Relaxed structures: Tl2PdCl3Br

In Tl2PdCl3Br, one Tl atom in 8 was replaced by Zn, Cd or Pb. All runs used one cell of 28 atoms, in which the atoms and the lattice relaxed.

Tl2PdCl3Br (Amm2), relaxed in PBEsol:
{"group": "Amm2", "cell": {"a": 4.172, "b": 10.25, "c": 9.917}, "sites": [["Br", "2b", 0.5, 0, 0.5064], ["Cl", "2b", 0.5, 0, 0.9825], ["Cl", "4e", 0.5, 0.2235, 0.7505], ["Pd", "2b", 0.5, 0, 0.7502], ["Tl", "4d", 0, 0.2426, 0.0006]]}

Tl2PdCl3Br (Amm2), relaxed in r2SCAN+rVV10:
{"group": "Amm2", "cell": {"a": 4.167, "b": 10.335, "c": 9.895}, "sites": [["Br", "2b", 0.5, 0, 0.5031], ["Cl", "2b", 0.5, 0, 0.9854], ["Cl", "4e", 0.5, 0.2239, 0.7503], ["Pd", "2b", 0.5, 0, 0.7498], ["Tl", "4d", 0, 0.2417, 0.0011]]}

Zn substituting for Tl in Tl2PdCl3Br (Amm2), 1 in 8, relaxed in r2SCAN:
28
Lattice="0 0.1978 9.995 0 -10.4747 -0.2022 8.2626 -5.1384 4.8964" pbc="T T T"
Tl 0 -7.901 -0.143
Tl 0 -2.635 0.164
Pd 1.963 -10.543 2.318
Cl 2.053 -8.203 2.363
Cl 2.031 -2.398 2.49
Br 6.169 -10.363 4.618
Br 1.81 -10.593 4.814
Tl 0 -7.506 4.764
Tl 4.145 -7.574 4.872
Cl 2.019 -5.132 4.906
Tl 4.133 -2.702 4.878
Cl 6.205 -5.169 5.065
Zn 0 -1.618 5.949
Cl 1.701 -2.723 7.188
Cl 6.209 -13.341 7.259
Cl 2.116 -7.423 7.297
Pd 1.941 -5.092 7.251
Cl 6.232 -7.536 7.386
Pd 6.3 -5.207 7.417
Br 2.094 -5.027 9.717
Tl 4.118 -12.712 9.768
Cl 6.244 -10.27 9.802
Tl 4.129 -7.841 9.774
Br 6.453 -5.257 9.913
Cl 2.058 -10.307 9.961
Pd 6.322 -10.23 12.147
Cl 6.561 -7.862 12.084
Cl 6.146 -12.561 12.193

Zn substituting for Tl in Tl2PdCl3Br (Amm2), 1 in 8, relaxed in PBEsol:
28
Lattice="0 0.1797 9.8789 0 -10.2564 -0.1852 8.1601 -5.0383 4.8469" pbc="T T T"
Tl 0 -7.73 -0.128
Tl 0 -2.574 0.166
Pd 1.949 -10.323 2.295
Cl 2.028 -8.012 2.338
Cl 2.025 -2.371 2.45
Br 6.103 -10.158 4.586
Tl 0 -7.371 4.723
Br 1.805 -10.367 4.752
Tl 4.083 -7.437 4.843
Tl 4.089 -2.64 4.823
Cl 1.998 -5.035 4.863
Cl 6.117 -5.07 5.007
Zn 0 -1.585 5.89
Cl 1.702 -2.669 7.125
Cl 6.132 -13.05 7.185
Cl 2.074 -7.3 7.225
Pd 1.914 -4.997 7.18
Cl 6.135 -7.409 7.297
Pd 6.211 -5.105 7.327
Br 2.057 -4.94 9.618
Tl 4.077 -12.475 9.69
Cl 6.162 -10.073 9.71
Tl 4.071 -7.678 9.67
Br 6.355 -5.149 9.784
Cl 2.043 -10.109 9.854
Pd 6.246 -10.036 12.027
Cl 6.458 -7.707 11.971
Cl 6.086 -12.339 12.072

Zn substituting for Tl in Tl2PdCl3Br (Amm2), 1 in 8, relaxed in r2SCAN+rVV10:
28
Lattice="0 0.1726 9.7806 0 -10.3923 -0.173 8.1067 -5.1098 4.8038" pbc="T T T"
Tl 0 -2.639 0.146
Pd 1.916 -10.449 2.301
Cl 2.032 -8.113 2.32
Cl 1.943 -2.383 2.482
Br 6.03 -10.314 4.599
Tl 0 -7.479 4.673
Tl 4.092 -7.532 4.75
Br 1.813 -10.472 4.793
Cl 1.97 -5.104 4.768
Tl 4.054 -2.706 4.777
Cl 6.12 -5.15 4.925
Zn 0 -1.6 5.825
Cl 6.075 -13.223 7.124
Cl 2.08 -7.409 7.143
Pd 1.912 -5.081 7.111
Cl 1.697 -2.718 7.058
Cl 6.164 -7.493 7.286
Pd 6.19 -5.166 7.277
Tl 4.014 -12.642 9.553
Cl 6.137 -10.214 9.571
Tl 4.053 -7.815 9.581
Tl 0 -7.667 9.635
Br 2.077 -5.031 9.576
Cl 1.987 -10.26 9.728
Br 6.294 -5.19 9.77
Cl 6.027 -12.519 11.947
Pd 6.195 -10.191 11.915
Cl 6.41 -7.828 11.862

Cd substituting for Tl in Tl2PdCl3Br (Amm2), 1 in 8, relaxed in r2SCAN:
28
Lattice="0 0.2301 9.66 0 -10.6253 -0.2315 8.3707 -5.1976 4.7143" pbc="T T T"
Cl 2.184 -8.208 2.268
Pd 2.004 -10.538 2.377
Cl 1.725 -2.252 2.751
Br 6.293 -10.444 4.486
Cl 1.8 -5.163 4.593
Tl 0 -7.935 4.664
Tl 4.221 -7.827 4.651
Cd 0 -3.145 4.659
Br 2.159 -10.425 4.827
Tl 4.221 -2.582 4.768
Cl 6.336 -5.213 4.958
Cl 1.699 -2.785 6.789
Cl 6.187 -13.406 6.982
Cl 2.161 -7.441 7.031
Pd 1.933 -5.113 6.963
Pd 6.367 -5.111 7.322
Cl 6.646 -7.45 7.465
Cl 6.57 -10.36 9.307
Tl 4.15 -13.025 9.365
Br 2.078 -5.016 9.432
Tl 0 -7.838 9.48
Tl 4.15 -7.779 9.482
Tl 0 -2.272 9.582
Cl 2.035 -10.411 9.673
Br 6.212 -4.997 9.772
Cl 6.672 -7.983 11.503
Cl 6.21 -12.639 11.746
Pd 6.437 -10.31 11.677

Cd substituting for Tl in Tl2PdCl3Br (Amm2), 1 in 8, relaxed in PBEsol:
28
Lattice="0 0.2148 9.5739 0 -10.3949 -0.2181 8.2467 -5.0901 4.6779" pbc="T T T"
Tl 0 -7.879 -0.159
Cl 2.155 -8.009 2.256
Pd 1.978 -10.312 2.354
Cl 1.709 -2.223 2.71
Br 6.202 -10.224 4.456
Tl 0 -7.774 4.623
Tl 4.15 -7.667 4.629
Cl 1.789 -5.066 4.575
Cd 0 -3.062 4.623
Tl 4.157 -2.519 4.73
Br 2.124 -10.209 4.781
Cl 6.236 -5.102 4.917
Cl 1.679 -2.713 6.738
Cl 6.092 -13.099 6.934
Pd 1.906 -5.012 6.911
Cl 2.123 -7.314 6.985
Pd 6.269 -5.007 7.25
Cl 6.538 -7.313 7.388
Tl 4.097 -12.757 9.307
Cl 6.458 -10.156 9.253
Tl 4.09 -7.609 9.408
Br 2.044 -4.919 9.352
Tl 0 -2.242 9.494
Cl 2.011 -10.192 9.595
Br 6.123 -4.904 9.677
Cl 6.567 -7.803 11.416
Pd 6.341 -10.102 11.588
Cl 6.124 -12.404 11.663

Cd substituting for Tl in Tl2PdCl3Br (Amm2), 1 in 8, relaxed in r2SCAN+rVV10:
28
Lattice="0 0.1908 9.491 0 -10.5055 -0.187 8.2183 -5.1574 4.652" pbc="T T T"
Cl 2.141 -8.105 2.266
Pd 1.971 -10.432 2.351
Cl 1.714 -2.261 2.662
Br 6.182 -10.358 4.516
Cl 1.798 -5.119 4.515
Tl 0 -7.852 4.61
Tl 4.187 -7.733 4.6
Cd 0 -3.102 4.593
Tl 4.138 -2.59 4.692
Br 2.095 -10.348 4.799
Cl 6.207 -5.161 4.825
Cl 1.69 -2.76 6.724
Cl 6.077 -13.263 6.918
Cl 2.127 -7.408 6.938
Pd 1.911 -5.085 6.886
Pd 6.247 -5.083 7.19
Cl 6.504 -7.419 7.314
Cl 6.421 -10.277 9.166
Tl 0 -7.763 9.346
Tl 4.08 -7.747 9.344
Br 2.037 -5.01 9.355
Tl 4.031 -2.385 9.439
Tl 0 -2.287 9.421
Cl 2.011 -10.318 9.477
Br 6.123 -5 9.638
Cl 6.528 -7.917 11.376
Pd 6.307 -10.242 11.538
Cl 6.091 -12.566 11.59

Cd substituting for Tl in Tl2PdCl3Br (Amm2), 1 in 8, relaxed in HSE06:
28
Lattice="0 0.2844 9.8352 0 -10.7169 -0.2932 8.5917 -5.2163 4.771" pbc="T T T"
Tl 0 -8.151 -0.223
Cl 2.245 -8.297 2.247
Pd 2.051 -10.617 2.393
Cl 1.74 -2.228 2.865
Br 6.438 -10.489 4.417
Tl 4.331 -13.231 4.552
Tl 0 -7.998 4.717
Tl 4.273 -7.909 4.68
Cl 1.795 -5.195 4.675
Cd 0 -3.178 4.72
Br 2.243 -10.457 4.832
Cl 6.538 -5.257 5.109
Cl 1.708 -2.805 6.835
Cl 6.346 -13.513 7.018
Pd 1.98 -5.118 7.026
Cl 2.232 -7.435 7.12
Pd 6.54 -5.116 7.457
Cl 6.852 -7.444 7.636
Cl 6.797 -10.411 9.446
Tl 4.319 -13.125 9.451
Br 2.154 -4.989 9.481
Tl 4.261 -7.73 9.616
Tl 0 -2.225 9.754
Cl 2.053 -10.474 9.88
Br 6.348 -4.957 9.896
Cl 6.883 -8.021 11.606
Pd 6.611 -10.334 11.797
Cl 6.36 -12.651 11.891

Pb substituting for Tl in Tl2PdCl3Br (Amm2), 1 in 8, relaxed in r2SCAN:
28
Lattice="0 0.1126 9.9997 0 -10.3913 -0.1153 8.3236 -5.1393 4.9422" pbc="T T T"
Tl 0 -2.522 -0.018
Pd 2.014 -10.411 2.442
Cl 2.122 -8.07 2.431
Cl 1.903 -2.368 2.598
Br 6.205 -10.316 4.798
Br 1.962 -10.431 4.912
Tl 0 -7.666 4.884
Tl 4.165 -7.654 4.909
Cl 1.877 -5.005 5.021
Pb 0 -2.603 4.988
Tl 4.231 -2.637 4.954
Cl 6.232 -5.175 5.138
Cl 6.201 -13.209 7.373
Cl 2.099 -7.406 7.365
Pd 1.99 -5.063 7.387
Cl 1.901 -2.72 7.361
Cl 6.421 -7.507 7.54
Pd 6.31 -5.159 7.499
Tl 4.159 -12.793 9.851
Tl 0 -7.77 9.904
Tl 4.093 -7.777 9.897
Br 2.118 -5.064 9.855
Cl 6.446 -10.145 9.963
Br 6.361 -5.179 9.969
Cl 2.091 -10.314 10.08
Cl 6.225 -12.545 12.307
Pd 6.333 -10.203 12.329
Cl 6.423 -7.859 12.303

Pb substituting for Tl in Tl2PdCl3Br (Amm2), 1 in 8, relaxed in PBEsol:
28
Lattice="0 0.0979 9.8519 0 -10.1874 -0.1006 8.2116 -5.0448 4.8756" pbc="T T T"
Tl 0 -2.478 -0.016
Pd 1.989 -10.209 2.413
Cl 2.089 -7.896 2.404
Cl 1.889 -2.339 2.555
Br 6.13 -10.119 4.749
Tl 0 -7.526 4.821
Tl 4.107 -7.516 4.849
Br 1.941 -10.228 4.855
Pb 0 -2.551 4.916
Tl 4.17 -2.583 4.886
Cl 1.869 -4.922 4.952
Cl 6.144 -5.08 5.06
Cl 6.122 -12.94 7.28
Cl 2.068 -7.289 7.269
Pd 1.966 -4.975 7.285
Cl 1.887 -2.661 7.26
Cl 6.322 -7.384 7.431
Pd 6.222 -5.066 7.39
Tl 4.105 -12.561 9.724
Br 2.082 -4.976 9.725
Cl 6.343 -9.967 9.827
Tl 0 -7.622 9.768
Tl 4.041 -7.628 9.761
Br 6.27 -5.085 9.831
Cl 2.067 -10.125 9.935
Cl 6.144 -12.334 12.145
Cl 6.325 -7.706 12.136
Pd 6.246 -10.02 12.16

Pb substituting for Tl in Tl2PdCl3Br (Amm2), 1 in 8, relaxed in r2SCAN+rVV10:
28
Lattice="0 0.0873 9.8446 0 -10.2811 -0.0884 8.188 -5.0969 4.8781" pbc="T T T"
Tl 0 -2.5 -0.019
Pd 1.985 -10.3 2.422
Cl 2.082 -7.963 2.411
Cl 1.89 -2.365 2.549
Br 6.103 -10.22 4.794
Tl 0 -7.597 4.827
Tl 4.099 -7.568 4.847
Br 1.946 -10.322 4.89
Cl 1.868 -4.983 4.93
Pb 0 -2.58 4.913
Tl 4.16 -2.628 4.878
Cl 6.141 -5.128 5.028
Cl 6.106 -13.06 7.289
Cl 2.058 -7.375 7.277
Pd 1.969 -5.037 7.295
Cl 1.898 -2.697 7.267
Cl 6.298 -7.462 7.427
Pd 6.203 -5.116 7.388
Tl 4.089 -12.665 9.725
Cl 6.32 -10.08 9.808
Tl 0 -7.704 9.772
Tl 4.028 -7.725 9.756
Br 2.085 -5.036 9.76
Cl 2.047 -10.225 9.906
Br 6.242 -5.138 9.856
Cl 6.29 -7.794 12.145
Cl 6.13 -12.472 12.155
Pd 6.219 -10.134 12.173

Pb substituting for Tl in Tl2PdCl3Br (Amm2), 1 in 8, relaxed in HSE06:
28
Lattice="0 0.1511 10.1385 0 -10.4576 -0.1562 8.5188 -5.1532 4.9912" pbc="T T T"
Tl 0 -2.541 -0.017
Pd 2.061 -10.476 2.448
Cl 2.19 -8.145 2.433
Cl 1.911 -2.352 2.654
Br 6.347 -10.367 4.77
Br 1.977 -10.49 4.905
Tl 0 -7.696 4.919
Tl 4.257 -7.712 4.942
Tl 4.326 -2.621 5.01
Cl 1.883 -4.991 5.107
Pb 0 -2.604 5.056
Cl 6.355 -5.196 5.246
Cl 6.329 -13.298 7.424
Cl 2.163 -7.389 7.429
Cl 1.901 -2.724 7.437
Pd 2.028 -5.056 7.458
Cl 6.608 -7.505 7.646
Pd 6.458 -5.171 7.595
Tl 4.261 -12.865 9.933
Br 2.172 -5.062 9.917
Tl 0 -7.782 10.005
Tl 4.192 -7.774 10.001
Cl 6.636 -10.144 10.098
Br 6.542 -5.185 10.053
Cl 2.164 -10.35 10.237
Cl 6.356 -12.542 12.42
Pd 6.491 -10.209 12.45
Cl 6.618 -7.878 12.428
